Ba4GdAs2P2 (Cmce)

The starting structure is that of Ba5P4 (Cmce), with the Ba on one of its sites replaced by Gd, and the P on one of its sites replaced by As.

Method
VASP relaxed the atoms and the lattice in PBE+U, with PBE PAW potentials (P, As, Ba_sv_GW, Gd), a 520 eV cutoff, Gaussian smearing of 0.1 eV, U = 6 eV on Gd f and 4×4×3 k-points along the computed cell's own vectors. The spins are collinear and spin–orbit coupling is left out, so no moment has an orbital part. An atom's moment is the part within a sphere round it, so the atoms' moments needn't add up to the cell's. In a test, a search of spin orders like the one below ended with antiparallel spins for three in four known antiferromagnets, and with parallel ones for seven in eight ferromagnets.

Computing times, on virtual CPUs of a shared Intel Xeon server
Method | k-points | Work | Runs | Total CPU time
PBE+U (VASP) | 4×4×3 | 1 cell of 18 atoms, relaxed | 3 | 6.8 h
A total includes any relaxation, mostly from another method's geometry, and further runs for band edges, spin states, other properties or references, whose cells and meshes can differ.

A machine-learned potential finds that the relaxed structure, once disturbed, distorts and gains about 11 meV per atom or more. The PBE+U formation energy is against the pure elements, each relaxed by the same method, and has no fitted corrections. In a test on known compounds, such values lay typically 0.05 eV per atom from measured enthalpies, and over 0.18 in one case of ten. It doesn't show whether the crystal is stable against other compounds.

Structure
The crystal is orthorhombic, Cmce (No. 64), with a = 16.106 Å, b = 8.441 Å, c = 8.481 Å. These and the sites are of the conventional cell, and the computed one has 18 atoms.

Element | Site | Position | Spin moment in PBE+U (μB)
P | 8d | 0.3194, 0, 0 | −0.01
As | 8f | 0, 0.1470, 0.1468 | 0.02
Ba | 16g | 0.1434, 0.3420, 0.3457 | 0.00
Gd | 4b | 0, 0, 1/2 | 6.92

Results
Property | Method and value
Net spin moment of the 18-atom cell | PBE+U gives 14.66 μB
Formation energy | PBE+U gives −1.101 eV/atom
Volume | PBE+U gives 32.03 Å³ per atom

In PBE+U the state given has parallel spins, and no gap or one of under 0.1 eV. Its spins started with sizes of 7 μB on Gd. The crystal was first relaxed from a start with parallel spins, and one other pattern of signs was then tried at that geometry. The first state is the one given. The other had antiparallel spins that cancel, and lay within 1 meV per atom of Gd of it, above or below. So small a difference leaves the true order open. The relaxation kept the symmetry of the atoms and their starting spins. Any distortions of under 0.02 Å were then averaged out.